Relaxed structures from a DFT study of In on Te's site in TeO2 (P41212)

They can include metastable forms and reference structures, such as a clean host or a free molecule. Learned potentials proposed many of the starting structures, and made any amorphous part.

A periodic cell (InO64Te31, charge +1), relaxed in r2SCAN:
96
Lattice="0 9.6885 -7.7035 9.6885 0 -7.7035 -9.6885 0 -7.7035" pbc="T T T"
O -1.271 8.952 -21.143
O 1.135 8.127 -19.803
Te -0.261 9.506 -19.674
O -1.737 5.967 -18.735
O -0.751 8.62 -18.123
O 4.059 8.456 -17.883
Te -2.279 7.075 -17.329
Te 2.559 7.061 -17.315
O -3.559 5.587 -16.813
O 1.424 5.367 -16.675
O -1 6.637 -16.024
O 3.804 6.567 -15.993
O -5.983 6.65 -15.901
Te -4.712 5.043 -15.39
Te 0.158 4.949 -15.349
O 6.427 8.322 -15.019
O -8.052 8.46 -14.953
O -3.094 3.746 -14.909
O 1.749 8.479 -14.865
O -2.953 8.558 -14.859
O 1.472 3.38 -14.717
O 5.439 5.969 -13.994
O -4.182 6.155 -13.998
O 0.725 6.05 -13.929
Te 6.979 7.223 -13.584
Te -2.549 2.608 -13.513
Te -7.417 7.456 -13.52
Te -2.526 7.447 -13.411
Te 2.291 7.42 -13.4
O 0.618 0.943 -13.219
Te 2.308 2.56 -13.234
O 3.537 4.142 -12.971
O 3.565 9.041 -12.972
O -6.155 9.059 -13.034
O -6.127 4.149 -12.932
O -1.244 4.207 -12.895
O -1.265 8.937 -12.758
O -3.698 3.1 -12.106
O 5.966 3.085 -12.118
O 6.024 7.94 -12.133
O -3.76 7.953 -12.07
O 1.177 7.936 -11.971
O 1.245 3.226 -11.839
Te -4.952 4.732 -11.556
Te 4.705 4.69 -11.56
Te -5.013 9.526 -11.596
Te 4.711 9.584 -11.574
Te -0.119 4.81 -11.512
Te -0.116 9.596 -11.4
O -1.389 1.317 -11.307
O -6.473 1.254 -11.101
O 3.072 1.256 -11.08
O -6.635 6.023 -11.096
O 3.119 6.003 -11.014
O -1.651 6.168 -10.985
O 4.186 8.459 -10.158
O 9.005 3.515 -10.056
O 4.191 3.594 -10.138
O -5.376 3.726 -10.061
O -0.693 3.716 -10.068
O -0.603 8.605 -9.827
Te -2.121 2.27 -9.725
Te -7.174 2.162 -9.572
Te 7.382 2.206 -9.551
Te 2.552 2.294 -9.592
Te 2.572 7.16 -9.626
Te -2.291 7.18 -9.523
O 6.074 0.598 -9.167
O -8.37 0.725 -9.244
O -3.449 0.661 -9.172
O 1.391 0.62 -9.129
O -3.454 5.527 -9.087
O 1.274 5.582 -9.039
O -1.018 1.747 -8.33
O -5.922 1.662 -8.237
O 3.748 1.792 -8.215
O 8.414 1.589 -8.1
O -1.146 6.686 -8.104
Te -4.614 0.14 -7.774
Te -4.707 4.904 -7.824
In -9.642 0.027 -7.718
Te 0.228 0.115 -7.73
Te 4.931 0.136 -7.732
Te 0.164 5.016 -7.625
O -3.049 3.642 -7.266
O 1.732 3.718 -7.125
O 0.691 1.238 -6.311
O 5.613 1.205 -6.337
O -4.139 1.255 -6.323
O 0.678 6.113 -6.173
Te -2.572 2.54 -5.806
Te 2.299 2.576 -5.73
O -1.267 4.129 -5.223
O 1.133 3.026 -4.315
Te -0.147 4.616 -3.792
O -1.744 1.141 -3.298

A periodic cell (InO64Te31, charge -2, atomic moments summing to 0.7 μB), relaxed in r2SCAN:
96
Lattice="0 9.6885 -7.7035 9.6885 0 -7.7035 -9.6885 0 -7.7035" pbc="T T T"
O 1.129 7.901 -19.769
Te -0.146 9.525 -19.251
O -1.637 6.08 -18.728
O 4.137 8.408 -17.888
O -0.572 8.502 -17.68
Te 2.542 7.089 -17.341
Te -2.206 7.171 -17.304
O 1.253 5.5 -16.808
O -3.49 5.558 -16.828
O -1.136 6.619 -15.866
O 3.658 6.581 -15.912
Te 0.156 4.949 -15.375
Te -4.655 5.01 -15.449
Te 4.944 4.97 -15.39
O 6.273 8.302 -15.199
O -8.002 8.413 -14.96
O 1.678 3.647 -14.894
O -3.064 3.677 -14.937
O 1.716 8.523 -14.854
O -3.019 8.562 -14.887
O 5.492 6.029 -13.971
O -4.134 6.115 -14.035
O 0.693 6.08 -13.961
O 8.467 9.022 -13.945
O 0.667 1.316 -13.805
Te 7.245 7.548 -13.739
Te 2.145 2.445 -13.482
Te -2.515 2.534 -13.544
Te -7.447 7.392 -13.511
Te -2.531 7.426 -13.465
Te 2.281 7.412 -13.445
O -1.226 4.147 -12.967
O -6.127 4.164 -12.997
O 3.59 4.249 -13.021
O -6.192 9.039 -12.991
O 3.66 8.985 -13.035
O -1.273 8.955 -12.841
O 6.278 8.261 -12.256
O -3.682 3.069 -12.166
O 5.984 3.111 -12.105
O -3.754 7.932 -12.118
O 1.221 3.183 -11.979
O 1.197 7.968 -12.004
Te -4.976 4.662 -11.574
Te -0.103 4.714 -11.56
Te 4.71 4.763 -11.648
Te -5.024 9.546 -11.594
Te 4.774 9.603 -11.645
Te 9.545 4.694 -11.543
Te -0.147 9.591 -11.445
O -1.722 1.217 -11.056
O 3.084 6.035 -11.062
O 3.115 1.189 -11.017
O -6.6 5.968 -11.037
O -1.721 6.05 -11.046
O 4.275 8.411 -10.259
O -5.444 3.552 -10.18
O 4.173 3.646 -10.195
O -0.67 3.64 -10.115
O 8.99 3.573 -10.134
O -0.674 8.548 -9.954
Te -7.226 2.129 -9.671
Te 2.62 7.188 -9.65
Te -2.277 2.319 -9.634
Te 7.348 2.278 -9.635
Te 2.601 2.375 -9.647
Te -2.367 7.112 -9.631
O 6.005 0.672 -9.25
O -3.549 0.705 -9.124
O -3.593 5.541 -9.109
O 1.277 5.606 -9.082
O 1.367 0.732 -9.016
O -6.049 1.611 -8.262
O 3.769 6.625 -8.273
O 8.396 1.66 -8.238
O -1.133 1.78 -8.24
O 3.749 1.907 -8.223
O -1.216 6.62 -8.208
Te 4.905 0.151 -7.802
In -9.612 0.08 -7.725
Te -4.691 0.141 -7.736
Te 0.164 0.174 -7.702
Te 0.141 4.998 -7.712
O -3.094 3.663 -7.228
O 1.71 3.698 -7.199
O 5.62 1.166 -6.383
O -4.189 1.266 -6.315
O 0.656 1.292 -6.26
O 0.631 6.075 -6.249
Te -2.567 2.565 -5.791
Te 2.274 2.567 -5.785
O -1.28 4.159 -5.249
O 1.155 3.08 -4.36
O 3.123 1.169 -3.465
O -1.77 1.186 -3.371
O 1.266 0.657 -1.651

A periodic cell (InO64Te31, atomic moments summing to 0.9 μB), relaxed in r2SCAN:
96
Lattice="0 9.6885 -7.7035 9.6885 0 -7.7035 -9.6885 0 -7.7035" pbc="T T T"
O -1.135 9.09 -20.931
O 1.135 7.953 -19.814
Te -0.098 9.573 -19.39
O -0.754 8.432 -18.016
O 4.093 8.433 -17.869
Te -2.245 7.133 -17.359
Te 2.542 7.11 -17.329
O -3.541 5.524 -16.778
O 1.292 5.468 -16.81
O -1.08 6.649 -15.965
O -5.966 6.626 -15.92
O 3.698 6.593 -15.936
In 0.089 0.141 -15.408
Te -4.693 4.996 -15.4
Te 0.139 4.974 -15.403
Te 4.996 5 -15.376
O -8.109 8.409 -14.994
O 6.629 8.537 -14.972
O 1.664 3.605 -14.939
O -3.101 3.707 -14.869
O -3.06 8.534 -14.833
O 1.717 8.523 -14.837
O -4.198 6.096 -13.952
O 0.687 6.071 -13.967
O 5.568 6.179 -14.019
O 0.727 1.269 -13.756
Te -7.472 7.393 -13.553
Te 7.176 7.418 -13.558
Te 2.189 2.476 -13.495
Te -2.574 2.573 -13.461
Te -2.575 7.39 -13.402
Te 2.259 7.398 -13.423
O -6.161 4.16 -12.96
O 3.663 4.27 -13.042
O -6.167 9.027 -13.037
O 3.621 8.982 -12.982
O -1.264 4.168 -12.926
O -1.31 8.918 -12.77
O -3.733 3.125 -12.072
O 6.117 8.002 -12.105
O 6.006 3.073 -12.049
O 1.248 3.212 -12.006
O -3.776 7.895 -12.046
O 1.166 7.934 -11.983
Te -5.037 4.723 -11.57
Te -0.097 4.712 -11.551
Te 4.708 4.708 -11.575
Te -5.052 9.532 -11.599
Te 4.769 9.53 -11.595
Te 9.528 4.661 -11.487
Te -0.152 9.587 -11.428
O -6.464 1.244 -11.158
O 3.042 1.145 -11.075
O -1.747 1.206 -11.135
O -6.625 6.02 -11.076
O 7.938 5.941 -11.038
O 3.104 5.994 -11.024
O -1.675 6.121 -10.998
O 4.136 3.55 -10.18
O 4.186 8.443 -10.175
O 9.008 3.539 -10.063
O -0.668 3.607 -10.131
O -5.58 3.653 -10.095
O -0.606 8.605 -9.842
Te -7.11 2.191 -9.677
Te -2.246 2.278 -9.667
Te 2.564 2.286 -9.652
Te 7.355 2.242 -9.577
Te -2.3 7.139 -9.553
Te 2.573 7.132 -9.622
O -8.467 0.885 -9.366
O 6.025 0.658 -9.194
O -3.521 0.649 -9.121
O 1.3 0.633 -9.089
O -3.553 5.541 -9.098
O 1.279 5.534 -9.062
O -1.118 1.747 -8.257
O -6.028 1.647 -8.25
O 3.693 1.749 -8.229
O 8.355 1.613 -8.128
O -1.175 6.612 -8.133
Te -4.637 0.098 -7.71
Te 0.15 0.137 -7.7
Te 4.947 0.152 -7.731
Te 0.139 4.956 -7.675
O -3.089 3.716 -7.156
O 1.702 3.666 -7.156
O -4.175 1.266 -6.313
O 0.639 1.263 -6.265
O 5.518 1.256 -6.318
O 0.646 6.044 -6.221
Te 2.253 2.526 -5.753
Te -2.568 2.552 -5.764
O -1.237 4.102 -5.227
O 1.177 3.025 -4.28
O -1.758 1.159 -3.313

A periodic cell (InO64Te31, charge -4, atomic moments summing to 0.7 μB), relaxed in r2SCAN:
96
Lattice="0 9.6885 -7.7035 9.6885 0 -7.7035 -9.6885 0 -7.7035" pbc="T T T"
O 1.204 7.782 -19.697
Te -0.287 9.314 -19.244
O -1.625 6.09 -18.664
O 4.167 8.405 -17.87
O -0.523 8.436 -17.496
Te 2.56 7.092 -17.302
Te -2.176 7.191 -17.234
O -3.529 5.547 -16.816
O 1.218 5.544 -16.779
O -5.939 6.641 -15.963
O 3.66 6.57 -15.855
O -1.198 6.558 -15.763
Te -4.681 4.999 -15.443
Te 0.173 4.927 -15.324
Te 4.967 4.959 -15.326
O 6.121 8.229 -15.132
O -3.089 3.662 -14.927
O 1.755 3.686 -14.899
O -8.054 8.43 -14.889
O -3.025 8.525 -14.86
O 1.708 8.491 -14.821
O 8.267 9.281 -14.208
O -4.152 6.097 -14.015
O 0.679 1.385 -13.886
O 5.597 5.952 -13.907
O 0.717 6.058 -13.914
Te 7.312 7.732 -13.687
Te -2.5 2.511 -13.549
Te 2.164 2.453 -13.485
Te -7.44 7.361 -13.495
Te -2.536 7.39 -13.441
Te 2.313 7.419 -13.398
O -1.216 4.167 -12.955
O 3.611 4.291 -13.029
O -6.184 9.03 -12.967
O 3.598 9.043 -13.015
O -6.116 4.153 -12.948
O -1.297 8.933 -12.792
O 6.153 8.286 -12.26
O -3.653 3.07 -12.156
O 5.979 3.112 -12.121
O -3.765 7.907 -12.102
O 1.254 3.219 -11.995
O 1.193 7.97 -11.975
Te 4.737 4.801 -11.657
Te 4.773 9.659 -11.656
Te -5.002 9.537 -11.586
Te -4.937 4.652 -11.549
Te -0.092 4.722 -11.542
Te 9.541 4.738 -11.528
Te -0.149 9.605 -11.43
O -1.816 1.11 -11.052
O 3.115 6.094 -11.062
O 3.15 1.193 -11
O -6.552 5.935 -10.963
O -1.714 6.067 -10.985
O -0.681 3.588 -10.152
O 4.147 3.678 -10.222
O 4.22 8.509 -10.245
O -5.387 3.529 -10.148
O 8.984 3.596 -10.138
O -0.66 8.601 -9.909
Te -7.214 2.189 -9.676
Te -2.278 2.272 -9.653
Te 7.344 2.326 -9.641
Te 2.613 2.381 -9.646
Te -2.387 7.11 -9.567
Te 2.598 7.225 -9.639
O 6.062 0.67 -9.205
O -3.552 0.679 -9.083
O -3.591 5.553 -9.076
O 1.251 5.593 -9.062
O 1.44 0.721 -8.936
O -6.059 1.605 -8.26
O -1.109 1.751 -8.266
O 8.443 1.775 -8.266
O 3.792 1.963 -8.239
O -1.228 6.636 -8.156
In -9.597 0.136 -7.791
Te 4.903 0.144 -7.802
Te -4.721 0.121 -7.722
Te 0.186 0.165 -7.684
Te 0.122 4.965 -7.689
O -3.086 3.613 -7.251
O 1.693 3.697 -7.17
O 5.616 1.157 -6.364
O -4.185 1.241 -6.304
O 0.653 1.293 -6.223
O 0.63 6.061 -6.239
Te -2.551 2.552 -5.787
Te 2.269 2.553 -5.758
O -1.291 4.176 -5.223
O 1.155 3.1 -4.346
O 3.099 1.27 -3.499
O -1.765 1.217 -3.369
O 1.292 0.694 -1.692

A periodic cell (InO64Te31, charge -1), relaxed in r2SCAN:
96
Lattice="0 9.6885 -7.7035 9.6885 0 -7.7035 -9.6885 0 -7.7035" pbc="T T T"
O -1.165 9.057 -20.89
O 1.114 7.906 -19.778
Te -0.129 9.55 -19.367
O -0.774 8.417 -17.985
O 4.093 8.402 -17.886
Te -2.275 7.117 -17.358
Te 2.528 7.088 -17.336
O -3.566 5.493 -16.807
O 1.27 5.471 -16.785
O -1.122 6.633 -15.953
O 3.689 6.584 -15.936
Te -4.702 4.987 -15.407
Te 0.123 4.968 -15.378
O 6.598 8.518 -14.959
O 1.627 3.62 -14.871
O -3.09 3.698 -14.881
O -8.131 8.357 -14.949
O -3.057 8.564 -14.859
O 1.713 8.517 -14.845
O -4.195 6.119 -14.004
O 0.66 6.094 -13.96
O 5.542 6.139 -14.018
O 0.699 1.268 -13.748
Te 2.173 2.466 -13.462
Te -2.556 2.55 -13.487
Te -7.486 7.35 -13.512
Te -2.573 7.414 -13.452
Te 7.13 7.397 -13.533
Te 2.258 7.398 -13.435
O 3.624 4.255 -13.021
O -6.199 8.998 -13.022
O 3.596 8.992 -12.986
O -6.146 4.117 -12.932
O -1.24 4.142 -12.941
O -1.277 8.917 -12.824
O -3.691 3.091 -12.086
O 5.972 3.051 -12.055
O -3.761 7.93 -12.079
O 6.074 7.983 -12.094
O 1.238 3.178 -11.958
O 1.175 7.931 -11.984
Te 4.686 4.7 -11.574
Te -5.061 9.513 -11.605
Te 4.699 9.578 -11.573
Te 9.511 4.63 -11.504
Te -4.989 4.688 -11.536
Te -0.111 4.7 -11.537
Te -0.14 9.561 -11.445
O -6.508 1.244 -11.152
O 3.024 1.134 -11.066
O -1.757 1.179 -11.126
O -6.637 5.976 -11.055
O 7.931 5.933 -11.03
O 3.091 6.002 -11.024
O -1.703 6.08 -11.015
O 4.115 3.547 -10.174
O 4.14 8.454 -10.166
O 8.996 3.494 -10.086
O -5.434 3.629 -10.086
O -0.698 3.6 -10.122
O -0.632 8.53 -9.917
Te -2.29 2.26 -9.673
Te -7.22 2.176 -9.646
Te 7.35 2.205 -9.595
Te 2.542 2.274 -9.648
Te -2.291 7.131 -9.573
Te 2.55 7.133 -9.62
O 6.014 0.625 -9.197
O 1.266 0.622 -9.105
O -3.589 0.659 -9.148
O -3.547 5.542 -9.09
O 1.254 5.519 -9.069
O -1.167 1.715 -8.264
O -6.062 1.63 -8.24
O 8.361 1.56 -8.16
O 3.682 1.727 -8.237
O 3.701 6.6 -8.229
O -1.167 6.601 -8.149
In -9.564 0.124 -7.705
Te -4.72 0.123 -7.733
Te 0.125 0.125 -7.703
Te 4.939 0.129 -7.728
Te 0.128 4.939 -7.677
Te -4.709 4.98 -7.703
O -3.106 3.686 -7.175
O 1.724 3.679 -7.168
O -4.217 1.267 -6.323
O 0.622 1.262 -6.299
O 5.518 1.252 -6.333
O 0.625 6.011 -6.207
Te -2.603 2.528 -5.772
Te 2.272 2.542 -5.755
O -1.293 4.095 -5.221
O 1.13 3.024 -4.34
O -1.782 1.119 -3.33
O 1.274 0.699 -1.657

A periodic cell (InO64Te31, charge -1), relaxed in r2SCAN:
96
Lattice="0 9.6885 -7.7035 9.6885 0 -7.7035 -9.6885 0 -7.7035" pbc="T T T"
O -1.229 9.037 -20.803
O 1.104 7.91 -19.783
Te -0.138 9.547 -19.336
O -1.747 5.964 -18.728
O -0.74 8.43 -17.925
O 4.103 8.409 -17.867
Te -2.272 7.127 -17.337
Te 2.536 7.092 -17.324
O -3.558 5.503 -16.806
O 1.273 5.476 -16.775
O -1.129 6.633 -15.928
O 3.691 6.589 -15.922
Te -4.698 4.994 -15.409
Te 0.125 4.972 -15.371
O -8.124 8.355 -14.958
O 1.625 3.613 -14.869
O -3.087 3.689 -14.886
O 6.599 8.51 -14.934
O 1.712 8.514 -14.846
O -3.059 8.558 -14.845
O -4.182 6.114 -13.998
O 0.674 6.09 -13.952
O 5.529 6.121 -14.001
O 0.686 1.243 -13.787
Te 2.149 2.446 -13.464
Te -2.551 2.557 -13.48
Te -7.485 7.359 -13.509
Te 7.137 7.399 -13.498
Te -2.57 7.408 -13.439
Te 2.262 7.405 -13.427
O 3.576 4.225 -12.989
O -6.195 9.005 -13.007
O 3.588 9.015 -12.98
O -6.139 4.142 -12.941
O -1.262 4.168 -12.925
O -1.278 8.929 -12.809
O -3.698 3.092 -12.085
O 5.966 3.053 -12.062
O -3.761 7.914 -12.063
O 6.037 7.954 -12.081
O 1.18 3.127 -11.969
O 1.17 7.942 -11.98
Te 4.678 4.694 -11.577
Te -5.05 9.514 -11.593
Te 4.715 9.58 -11.576
Te 9.518 4.644 -11.509
Te -4.984 4.7 -11.544
Te -0.107 4.697 -11.531
Te -0.131 9.586 -11.45
O -6.458 1.293 -11.178
O 3.05 1.141 -11.05
O -1.744 1.189 -11.096
O -6.628 5.982 -11.042
O 3.097 6.013 -11.017
O -1.654 6.114 -10.985
O 4.127 8.488 -10.156
O 8.997 3.514 -10.086
O -5.422 3.637 -10.087
O -0.699 3.617 -10.105
O 4.133 3.563 -10.149
O -0.613 8.578 -9.886
Te -7.171 2.208 -9.667
Te 7.358 2.223 -9.592
Te -2.285 2.27 -9.647
Te 2.554 2.276 -9.632
Te 2.555 7.145 -9.615
Te -2.273 7.151 -9.551
O 6.029 0.631 -9.181
O 1.272 0.639 -9.099
O -3.563 0.656 -9.127
O 1.259 5.529 -9.067
O -3.535 5.557 -9.08
O -6.023 1.661 -8.251
O 8.39 1.582 -8.172
O -1.154 1.733 -8.241
O 3.683 1.728 -8.217
O 3.709 6.61 -8.223
O -1.149 6.619 -8.13
In -9.506 0.15 -7.796
Te -4.711 0.129 -7.725
Te 0.132 0.132 -7.697
Te 4.958 0.121 -7.714
Te -4.702 4.984 -7.701
Te 0.129 4.95 -7.679
O -3.099 3.682 -7.18
O 1.725 3.672 -7.185
O 5.535 1.247 -6.32
O -4.211 1.27 -6.313
O 0.645 1.262 -6.288
O 0.641 6.002 -6.198
Te -2.6 2.533 -5.77
Te 2.279 2.549 -5.765
O -1.294 4.111 -5.219
O 1.136 3.045 -4.35
O -1.776 1.137 -3.329
O 1.353 0.701 -1.708

A periodic cell (InO64Te31, charge +1), relaxed in r2SCAN:
96
Lattice="0 9.6885 -7.7035 9.6885 0 -7.7035 -9.6885 0 -7.7035" pbc="T T T"
O -1.181 9.079 -20.869
O 1.11 7.947 -19.815
Te -0.122 9.577 -19.371
Te 4.607 9.552 -19.314
O -1.714 5.975 -18.744
O -0.728 8.452 -17.97
O 4.128 8.428 -17.882
Te -2.238 7.172 -17.376
Te 2.542 7.125 -17.307
O -3.524 5.505 -16.824
O 1.256 5.557 -16.783
O -5.929 6.59 -15.922
O -1.139 6.72 -15.924
O 3.645 6.646 -15.847
Te -4.65 4.965 -15.447
Te 4.909 4.995 -15.294
Te 0.147 5.07 -15.333
O -8.104 8.401 -15.027
O 6.657 8.537 -14.974
O -3.032 3.698 -14.931
O 1.669 3.752 -14.885
O -3.073 8.671 -14.804
O 1.749 8.656 -14.801
O -4.115 6.114 -14.008
O 5.524 6.205 -14.005
O 0.726 1.296 -13.913
O 0.676 6.227 -13.93
Te -7.5 7.394 -13.552
Te 2.157 2.504 -13.541
Te -2.528 2.579 -13.49
Te -2.643 7.395 -13.493
Te 7.188 7.428 -13.543
Te 2.279 7.567 -13.397
O -6.098 4.203 -12.975
O -1.251 4.207 -12.955
O 3.687 4.294 -13.037
O -6.192 9.02 -13.043
O 3.711 9.012 -13.046
O -1.086 8.94 -12.72
O -3.686 3.137 -12.107
O -3.742 7.947 -12.084
O 6.119 7.998 -12.089
O 6.013 3.065 -12.031
O 1.203 3.181 -12.029
O 1.313 8.315 -11.827
Te -4.989 4.728 -11.569
Te 4.727 4.742 -11.574
Te 4.811 9.568 -11.6
Te -0.108 4.706 -11.542
Te 9.535 4.687 -11.527
O -6.44 1.286 -11.285
Te -0.186 9.442 -11.186
O 3.034 1.148 -11.077
O -1.757 1.19 -11.105
O -6.601 5.975 -10.997
O -1.741 6.048 -10.986
O 3.095 6.011 -11.023
O 4.156 3.59 -10.17
O 4.182 8.478 -10.202
O -5.517 3.564 -10.141
O -0.662 3.584 -10.129
O 9.047 3.555 -10.087
Te -7.098 2.351 -9.89
Te -2.276 2.305 -9.681
Te 2.583 2.317 -9.663
O -0.706 8.446 -9.697
Te 7.457 2.282 -9.604
Te 2.604 7.135 -9.601
Te -2.447 6.997 -9.528
O -3.628 0.728 -9.166
O 6.125 0.68 -9.224
O 1.244 0.72 -9.081
O -3.701 5.466 -9.114
O 1.22 5.604 -9.074
O -6.312 1.482 -8.407
O 3.727 1.751 -8.273
O 8.475 1.652 -8.183
O -1.201 1.768 -8.223
O -1.332 6.452 -8.105
In -9.525 0.13 -7.852
Te -4.743 0.155 -7.763
Te 5.026 0.167 -7.774
Te 0.116 0.23 -7.675
Te 0.132 4.942 -7.685
O 1.777 3.729 -7.204
O -3.116 3.788 -7.14
O 5.581 1.287 -6.365
O -4.319 1.411 -6.427
O 0.631 1.363 -6.248
O 0.606 6.066 -6.238
Te -2.629 2.558 -5.801
Te 2.297 2.556 -5.817
O -1.237 4.072 -5.229
O 1.257 3.09 -4.332
O -1.56 1.149 -3.33
O 0.96 0.647 -2.241

A periodic cell (InO32Te15, charge +1), relaxed in HSE06:
48
Lattice="-9.6885 0 0 0 -9.6885 0 -4.8443 -4.8443 7.7035" pbc="T T T"
Te -9.472 -4.727 -0.001
O -3.317 -1.352 0.422
O -8.048 -1.222 0.376
O -3.167 -5.986 0.511
O -8.118 -6.218 0.712
O -4.145 -8.455 1.393
O -4.353 -3.684 1.391
O -8.894 -3.648 1.432
Te -2.8 -2.455 1.835
Te -7.455 -2.223 1.827
Te -2.619 -7.096 1.922
O -1.376 -10.472 2.064
O -9.107 -8.814 2.183
Te -7.359 -7.058 2.215
O -10.956 -5.51 2.437
O -6.206 -10.308 2.459
O -6.116 -5.601 2.614
O -8.626 -11.33 3.199
O -3.786 -11.494 3.288
Te -9.967 -9.894 3.43
O -3.7 -6.595 3.375
O -8.506 -6.512 3.57
Te -9.885 -4.915 3.845
Te -5.035 -9.895 3.863
Te -4.958 -4.947 4
O -11.162 -8.415 4.07
O -11.374 -3.522 4.287
O -6.466 -8.388 4.411
O -6.582 -3.723 4.406
O -10.181 -10.603 5.088
O -5.577 -10.98 5.281
O -10.529 -5.974 5.271
O -5.386 -5.93 5.541
Te -11.862 -7.475 5.626
Te -12.057 -12.315 5.799
Te -7.138 -12.373 5.863
Te -7.078 -7.409 5.894
O -13.26 -4.006 6.153
O -13.127 -9.134 6.33
O -8.256 -8.978 6.347
O -8.454 -4.224 6.273
O -10.722 -7.963 7.004
O -10.778 -12.749 7.113
O -5.887 -7.927 7.25
O -6.114 -12.962 7.316
Te -9.537 -9.589 7.566
In -14.442 -14.455 7.696
Te -9.622 -14.355 7.684

A periodic cell (InO32Te15, net moment 1 μB), relaxed in HSE06:
48
Lattice="-9.6885 0 0 0 -9.6885 0 -4.8443 -4.8443 7.7035" pbc="T T T"
Te -9.515 -4.779 -0.001
O -8.117 -1.272 0.404
O -3.151 -1.19 0.481
O -8.118 -6.203 0.596
O -3.146 -5.987 0.563
O -4.185 -8.437 1.393
O -8.947 -3.703 1.435
O -4.177 -3.549 1.419
O -8.986 -8.558 1.811
Te -7.507 -2.282 1.852
Te -2.593 -2.289 1.899
Te -7.502 -7.251 2.045
Te -2.611 -7.13 1.958
O -10.931 -10.302 2.244
O -10.896 -5.606 2.429
O -6.164 -10.363 2.47
O -6.161 -5.578 2.561
O -8.628 -11.425 3.247
O -3.638 -11.418 3.35
O -3.704 -6.582 3.372
O -8.517 -6.639 3.511
Te -9.835 -9.784 3.672
Te -9.798 -5.052 3.838
Te -5.029 -9.87 3.869
Te -5.031 -4.965 3.896
O -11.43 -8.462 4.249
O -11.344 -3.628 4.207
O -6.51 -8.459 4.419
O -6.637 -3.693 4.371
O -10.516 -10.867 5.155
O -5.554 -10.986 5.274
O -10.471 -6.041 5.285
O -5.447 -5.957 5.463
Te -11.891 -12.315 5.669
Te -11.969 -7.448 5.732
Te -7.15 -12.33 5.824
Te -7.068 -7.398 5.86
O -13.258 -3.881 6.052
O -13.199 -9.117 6.324
O -8.346 -8.975 6.344
O -8.467 -4.198 6.26
O -10.825 -12.824 7.113
O -10.816 -7.969 7.118
O -5.938 -7.947 7.241
O -6.132 -12.943 7.258
Te -9.56 -14.397 7.699
In -14.325 -14.291 7.699
Te -9.513 -9.517 7.7

A periodic cell (InO32Te15, charge -1), relaxed in HSE06:
48
Lattice="-9.6885 0 0 0 -9.6885 0 -4.8443 -4.8443 7.7035" pbc="T T T"
In -9.518 -9.511 0.022
Te -9.525 -4.747 0.017
Te -4.678 -4.678 0.001
O -8.046 -6.059 0.549
O -8.108 -1.292 0.467
O -3.071 -1.137 0.453
O -3.135 -5.998 0.562
O -4.191 -8.422 1.386
O -4.143 -3.522 1.371
O -8.995 -3.666 1.458
O -8.977 -8.393 1.65
Te -7.477 -2.306 1.891
Te -2.547 -2.244 1.868
Te -7.526 -7.204 1.979
Te -2.596 -7.132 1.957
O -10.849 -10.338 2.278
O -10.914 -5.593 2.429
O -6.166 -10.365 2.458
O -6.068 -5.503 2.504
O -8.553 -11.475 3.323
O -3.65 -11.372 3.273
O -3.675 -6.596 3.386
O -8.484 -6.54 3.455
Te -9.807 -9.846 3.802
Te -5.022 -9.867 3.853
Te -9.846 -4.998 3.854
Te -5 -4.964 3.904
O -11.44 -8.519 4.316
O -11.409 -3.66 4.257
O -6.537 -8.505 4.428
O -6.629 -3.715 4.386
O -5.515 -11.016 5.245
O -10.362 -10.923 5.186
O -10.43 -6.076 5.276
O -5.501 -6.024 5.407
Te -12.064 -12.382 5.731
Te -11.975 -7.44 5.746
Te -7.148 -12.323 5.816
Te -7.09 -7.393 5.83
O -13.259 -4.136 6.077
O -8.516 -4.146 6.245
O -13.269 -9.032 6.316
O -8.373 -8.994 6.328
O -10.846 -7.981 7.144
O -6.142 -12.953 7.246
O -10.912 -12.896 7.157
O -5.986 -7.92 7.247
Te -9.594 -14.37 7.688

A periodic cell (InO32Te15, charge -2, net moment 1 μB), relaxed in HSE06:
48
Lattice="-9.6885 0 0 0 -9.6885 0 -4.8443 -4.8443 7.7035" pbc="T T T"
Te -9.54 -4.721 0.055
Te -4.712 -4.672 0.089
O -3.409 -1.357 0.251
O -8.004 -1.274 0.483
O -3.16 -6.051 0.571
O -8.078 -6.026 0.589
O -4.111 -8.511 1.417
O -1.211 -10.355 1.484
O -9.022 -3.628 1.482
O -4.19 -3.619 1.509
O -8.982 -8.421 1.617
Te -2.449 -2.111 1.691
Te -7.451 -2.28 1.931
Te -7.589 -7.236 1.992
Te -2.592 -7.135 1.985
O -6.103 -10.374 2.45
O -10.961 -5.534 2.474
O -6.12 -5.524 2.604
O -3.44 -11.117 3.172
O -8.539 -11.445 3.355
O -3.7 -6.604 3.394
O -8.569 -6.574 3.459
Te -4.943 -9.842 3.821
Te -9.861 -9.876 3.935
Te -9.85 -4.968 3.878
Te -5.008 -4.936 3.94
O -11.309 -3.546 4.341
O -11.448 -8.482 4.43
O -6.635 -3.688 4.414
O -6.552 -8.535 4.466
O -5.407 -11.033 5.184
O -10.448 -6.013 5.32
O -10.211 -10.862 5.47
O -5.478 -5.966 5.479
Te -12.053 -12.321 5.809
Te -7.13 -12.244 5.817
Te -11.995 -7.39 5.838
Te -7.143 -7.416 5.837
O -13.214 -4.093 6.141
O -8.539 -4.043 6.275
O -13.277 -8.988 6.368
O -8.359 -8.942 6.452
O -6.099 -12.842 7.218
O -10.859 -7.943 7.215
O -10.933 -12.77 7.27
O -6.004 -7.878 7.259
In -14.446 -14.444 7.699
Te -9.639 -14.344 7.675
